YNi3Al4 (Im-3m)

This crystal was modelled from YAl (Pm-3m) by replacing 75% of the Y by Ni in an ordered pattern.

How was it computed?
VASP relaxed the cell in r2SCAN, with PBE PAW potentials (Al, Ni, Y_sv), a 450 eV cutoff, Gaussian smearing of 0.1 eV. That geometry also served for the hybrid HSE06 (VASP). A copy was also relaxed with PBEsol (VASP) and the machine-learned potential PET-OMAD-S.

Computing times, on virtual CPUs of a shared AMD EPYC server
Method | k-points | One run
r2SCAN (VASP) | 8×8×8 | 4.2 min on 1 CPU
PBEsol (VASP) | 8×8×8 | 48 s on 1 CPU
LAK (VASP) | 8×8×8 | 5.7 min on 1 CPU
HSE06 (VASP) | 6×6×6 | 16 min on 4 CPUs
PET-OMAD-S | n/a | under 1 s on 1 CPU
One run is the wall time to compute the 8-atom cell from scratch, at fixed geometry with those k-points, plus any analysis of its bands, orbitals and charges, which differs between methods. HSE06 (VASP) takes its exact exchange from every second k-point along each axis.

A machine-learned potential finds that this structure, once disturbed, distorts and gains at least 362 meV per atom. The properties listed below are for a state with no moment on Ni. HSE06 tends to make a metal's bands too wide and its moments too large, so a GGA is often nearer to measurement. The density of states is a broadened average over interpolated bands, and can be 20% or more from the value at the Fermi level itself.

Where are the atoms?
data_YNi3Al4
_symmetry_space_group_name_H-M 'Im-3m'
_symmetry_Int_Tables_number 229
_cell_length_a 6.197
_cell_length_b 6.197
_cell_length_c 6.197
_cell_angle_alpha 90
_cell_angle_beta 90
_cell_angle_gamma 90
loop_
_atom_site_label
_atom_site_fract_x
_atom_site_fract_y
_atom_site_fract_z
Al1 0.25 0.25 0.25
Ni1 0 0 0.5
Y1 0 0 0

What is known of its stability?
At 0 K, PBEsol finds it unstable against strain.

What does the calculation predict?
Method | Formation energy (eV/atom) | Volume per atom (Å³) | Density of states within 0.4 eV of E_F (states/eV per atom)
r2SCAN | −0.036 | 14.88 | 0.88
HSE06 | n/a | n/a | 0.58
PBEsol | −0.079 | 14.73 | 0.96
PET-OMAD-S | n/a | 14.77 | n/a

It has no band gap in r2SCAN, and the states at the Fermi level are mainly Ni d and Y d. It has none in HSE06 either.